Relaxed structures: Ag2Te

In Ag2Te, every Te atom was replaced by S or Se. Each began in the structure of Ag2Te, and the atoms and the lattice relaxed within its symmetry.

Ag2S (Cmce), unstable to distortion according to a learned potential, relaxed in r2SCAN (VASP):
{"group": "Cmce", "cell": {"a": 4.766, "b": 7.306, "c": 6.476}, "sites": [["Ag", "8f", 0, 0.1647, 0.6239], ["S", "4a", 0, 0, 0]]}

Ag2S (Cmce), unstable to distortion according to a learned potential, relaxed in PBEsol (VASP):
{"group": "Cmce", "cell": {"a": 4.687, "b": 7.367, "c": 6.16}, "sites": [["Ag", "8f", 0, 0.1684, 0.6155], ["S", "4a", 0, 0, 0]]}

Ag2Se (Cmce), unstable to distortion according to a learned potential, relaxed in r2SCAN (VASP):
{"group": "Cmce", "cell": {"a": 4.85, "b": 7.413, "c": 6.925}, "sites": [["Ag", "8f", 0, 0.1562, 0.6309], ["Se", "4a", 0, 0, 0]]}

Ag2Se (Cmce), held on the lattice of Ag2Te, relaxed in r2SCAN (VASP):
{"group": "Cmce", "cell": {"a": 5.055, "b": 7.484, "c": 7.574}, "sites": [["Ag", "8f", 0, 0.1445, 0.6395], ["Se", "4a", 0, 0, 0]]}

Ag2Se (Cmce), held on the lattice of Ag2Te, relaxed in PBEsol (VASP):
{"group": "Cmce", "cell": {"a": 4.936, "b": 7.433, "c": 7.416}, "sites": [["Ag", "8f", 0, 0.1452, 0.6375], ["Se", "4a", 0, 0, 0]]}
